Relaxed structures: LiPdAl2

In LiPdAl2, every Pd atom was replaced by Rh or Ir. Each began in the structure of LiPdAl2, and the atoms and the lattice relaxed within its symmetry.

LiPdAl2 (Fm-3m), relaxed in rSCAN (VASP):
{"group": "Fm-3m", "cell": {"a": 6.06}, "sites": [["Al", "8c", 0.25, 0.25, 0.25], ["Li", "4a", 0, 0, 0], ["Pd", "4b", 0, 0, 0.5]]}

LiRhAl2 (Fm-3m), relaxed in PBEsol (VASP):
{"group": "Fm-3m", "cell": {"a": 5.982}, "sites": [["Al", "8c", 0.25, 0.25, 0.25], ["Li", "4a", 0, 0, 0], ["Rh", "4b", 0, 0, 0.5]]}

LiIrAl2 (Fm-3m), relaxed in rSCAN (VASP):
{"group": "Fm-3m", "cell": {"a": 5.998}, "sites": [["Al", "8c", 0.25, 0.25, 0.25], ["Ir", "4b", 0, 0, 0.5], ["Li", "4a", 0, 0, 0]]}
